Relaxed structures: RuB

In RuB, every B atom was replaced by C, P or Ga. Each began in the structure of RuB, and the atoms and the lattice relaxed within its symmetry.

RuB (Immm), relaxed in r2SCAN (our DFT code):
{"group": "Immm", "cell": {"a": 2.915, "b": 4.935, "c": 5.702}, "sites": [["B", "4g", 0, 0.3168, 0], ["Ru", "4i", 0, 0, 0.2527]]}

RuB (Immm), relaxed in PBEsol (our DFT code):
{"group": "Immm", "cell": {"a": 2.886, "b": 4.926, "c": 5.69}, "sites": [["B", "4g", 0, 0.3169, 0], ["Ru", "4i", 0, 0, 0.2521]]}

RuB (Immm), relaxed in SG4 (VASP):
{"group": "Immm", "cell": {"a": 2.88, "b": 4.926, "c": 5.69}, "sites": [["B", "4g", 0, 0.3168, 0], ["Ru", "4i", 0, 0, 0.252]]}

RuB (Immm), relaxed in r2SCAN+SOC (our DFT code):
{"group": "Immm", "cell": {"a": 2.914, "b": 4.935, "c": 5.702}, "sites": [["B", "4g", 0, 0.3168, 0], ["Ru", "4i", 0, 0, 0.2527]]}

RuB (Immm), relaxed in HSE06 (our DFT code):
{"group": "Immm", "cell": {"a": 2.878, "b": 4.92, "c": 5.678}, "sites": [["B", "4g", 0, 0.315, 0], ["Ru", "4i", 0, 0, 0.2527]]}

RuB (Immm), relaxed in optB88-vdW (CP2K):
{"group": "Immm", "cell": {"a": 2.943, "b": 4.966, "c": 5.739}, "sites": [["B", "4g", 0, 0.3179, 0], ["Ru", "4i", 0, 0, 0.2516]]}

RuC (Immm), unstable to distortion according to a learned potential, relaxed in r2SCAN (our DFT code):
{"group": "Immm", "cell": {"a": 3.552, "b": 4.415, "c": 5.429}, "sites": [["C", "4g", 0, 0.3377, 0], ["Ru", "4i", 0, 0, 0.2521]]}

RuC (Immm), unstable to distortion according to a learned potential, relaxed in PBEsol (our DFT code):
{"group": "Immm", "cell": {"a": 3.404, "b": 4.483, "c": 5.398}, "sites": [["C", "4g", 0, 0.3376, 0], ["Ru", "4i", 0, 0, 0.2526]]}

RuC (Immm), unstable to distortion according to a learned potential, relaxed in r2SCAN+SOC (our DFT code):
{"group": "Immm", "cell": {"a": 3.551, "b": 4.416, "c": 5.429}, "sites": [["C", "4g", 0, 0.3377, 0], ["Ru", "4i", 0, 0, 0.2521]]}

RuC (Immm), unstable to distortion according to a learned potential, relaxed in HSE06 (our DFT code):
{"group": "Immm", "cell": {"a": 3.543, "b": 4.369, "c": 5.389}, "sites": [["C", "4g", 0, 0.336, 0], ["Ru", "4i", 0, 0, 0.2518]]}

RuC (Immm), unstable to distortion according to a learned potential, relaxed in optB88-vdW (CP2K):
{"group": "Immm", "cell": {"a": 3.601, "b": 4.433, "c": 5.481}, "sites": [["C", "4g", 0, 0.3389, 0], ["Ru", "4i", 0, 0, 0.2517]]}

RuP (Immm), relaxed in r2SCAN (our DFT code):
{"group": "Immm", "cell": {"a": 3.216, "b": 5.051, "c": 6.712}, "sites": [["P", "4g", 0, 0.256, 0], ["Ru", "4i", 0, 0, 0.2971]]}

RuP (Immm), relaxed in PBEsol (our DFT code):
{"group": "Immm", "cell": {"a": 3.11, "b": 5.109, "c": 6.734}, "sites": [["P", "4g", 0, 0.2527, 0], ["Ru", "4i", 0, 0, 0.2967]]}

RuP (Immm), relaxed in r2SCAN+SOC (our DFT code):
{"group": "Immm", "cell": {"a": 3.219, "b": 5.048, "c": 6.712}, "sites": [["P", "4g", 0, 0.256, 0], ["Ru", "4i", 0, 0, 0.2971]]}

RuP (Immm), relaxed in HSE06 (our DFT code):
{"group": "Immm", "cell": {"a": 3.222, "b": 4.95, "c": 6.68}, "sites": [["P", "4g", 0, 0.2537, 0], ["Ru", "4i", 0, 0, 0.2966]]}

RuGa (Immm), relaxed in r2SCAN (our DFT code):
{"group": "Immm", "cell": {"a": 2.861, "b": 5.068, "c": 7.856}, "sites": [["Ga", "4g", 0, 0.2476, 0], ["Ru", "4i", 0, 0, 0.2784]]}

RuGa (Immm), relaxed in PBEsol (our DFT code):
{"group": "Immm", "cell": {"a": 2.829, "b": 5.044, "c": 7.875}, "sites": [["Ga", "4g", 0, 0.2472, 0], ["Ru", "4i", 0, 0, 0.2778]]}

RuGa (Immm), relaxed in SG4 (VASP):
{"group": "Immm", "cell": {"a": 2.821, "b": 5.043, "c": 7.899}, "sites": [["Ga", "4g", 0, 0.247, 0], ["Ru", "4i", 0, 0, 0.2775]]}

RuGa (Immm), relaxed in r2SCAN+SOC (our DFT code):
{"group": "Immm", "cell": {"a": 2.861, "b": 5.067, "c": 7.859}, "sites": [["Ga", "4g", 0, 0.2476, 0], ["Ru", "4i", 0, 0, 0.2783]]}

RuGa (Immm), relaxed in HSE06 (our DFT code):
{"group": "Immm", "cell": {"a": 2.842, "b": 5.088, "c": 7.817}, "sites": [["Ga", "4g", 0, 0.2486, 0], ["Ru", "4i", 0, 0, 0.2763]]}

RuGa (Immm), relaxed in optB88-vdW (CP2K):
{"group": "Immm", "cell": {"a": 2.891, "b": 5.149, "c": 7.953}, "sites": [["Ga", "4g", 0, 0.2463, 0], ["Ru", "4i", 0, 0, 0.2787]]}

RuC (Immm), held on the lattice of RuB, relaxed in r2SCAN (our DFT code):
{"group": "Immm", "cell": {"a": 2.915, "b": 4.935, "c": 5.702}, "sites": [["C", "4g", 0, 0.2967, 0], ["Ru", "4i", 0, 0, 0.2754]]}

RuC (Immm), held on the lattice of RuB, relaxed in PBEsol (our DFT code):
{"group": "Immm", "cell": {"a": 2.886, "b": 4.926, "c": 5.69}, "sites": [["C", "4g", 0, 0.2959, 0], ["Ru", "4i", 0, 0, 0.2752]]}

RuC (Immm), held on the lattice of RuB, relaxed in r2SCAN+SOC (our DFT code):
{"group": "Immm", "cell": {"a": 2.915, "b": 4.935, "c": 5.702}, "sites": [["C", "4g", 0, 0.2965, 0], ["Ru", "4i", 0, 0, 0.2754]]}

RuC (Immm), held on the lattice of RuB, relaxed in HSE06 (our DFT code):
{"group": "Immm", "cell": {"a": 2.878, "b": 4.921, "c": 5.677}, "sites": [["C", "4g", 0, 0.2987, 0], ["Ru", "4i", 0, 0, 0.2758]]}

RuC (Immm), held on the lattice of RuB, relaxed in optB88-vdW (CP2K):
{"group": "Immm", "cell": {"a": 2.944, "b": 4.965, "c": 5.739}, "sites": [["C", "4g", 0, 0.2909, 0], ["Ru", "4i", 0, 0, 0.275]]}
